Tetragonal ZrFe4As2 from first principles

The starting structure is that of ZrFe4P2 (P42/mnm), with P replaced by As.

VASP relaxed the atoms and the lattice in PBE, with PBE PAW potentials (Fe_pv, As, Zr_sv), a 520 eV cutoff, Gaussian smearing of 0.1 eV and 4×4×7 k-points along the computed cell's own vectors. The spins are collinear and spin–orbit coupling is left out, so no moment has an orbital part. An atom's moment is the part within a sphere round it, so the atoms' moments needn't add up to the cell's. In a test, such moments on V to Ni lay typically 0.2 to 0.4 μB from measured ordered moments. In a test, a search of spin orders like the one below ended with antiparallel spins for three in four known antiferromagnets, and with parallel ones for seven in eight ferromagnets.

Computing times, on virtual CPUs of a shared Intel Xeon server
Method | k-points | Work | Runs | Total CPU time
PBE (VASP) | 4×4×7 | 1 cell of 14 atoms, relaxed | 6 | 5.3 h
A total includes any relaxation, mostly from another method's geometry, and further runs for band edges, spin states, other properties or references, whose cells and meshes can differ.

The PBE formation energy is against the pure elements, each relaxed by the same method, and has no fitted corrections. In a test on known compounds, such values lay typically 0.05 eV per atom from measured enthalpies, and over 0.18 in one case of ten. It doesn't show whether the crystal is stable against other compounds.

The crystal is tetragonal, P42/mnm (No. 136), with a = 7.026 Å, c = 3.856 Å. These and the sites are of the conventional cell, and the computed one has 14 atoms.

Element | Site | Position | Spin moment in PBE (μB)
Fe | 8i | 0.0929, 0.3530, 0 | 1.76
As | 4g | 0.2144, 0.7856, 0 | −0.04
Zr | 2b | 0, 0, 1/2 | −0.12

Net spin moment of the 14-atom cell: PBE gives 13.32 μB
Formation energy: PBE gives −0.397 eV/atom
Volume: PBE gives 13.60 Å³ per atom

In PBE the state given has parallel spins, and no gap or one of under 0.1 eV. Its spins started with sizes of 3 μB on Fe. The crystal was first relaxed from a start with parallel spins, and two other patterns of signs were then tried at that geometry. The first state is the one given. The nearest other had antiparallel spins that cancel, and lay 72 meV per atom of Fe above it. An order that wasn't tried may lie lower. The relaxation kept the symmetry of the atoms and their starting spins. Any distortions of under 0.02 Å were then averaged out.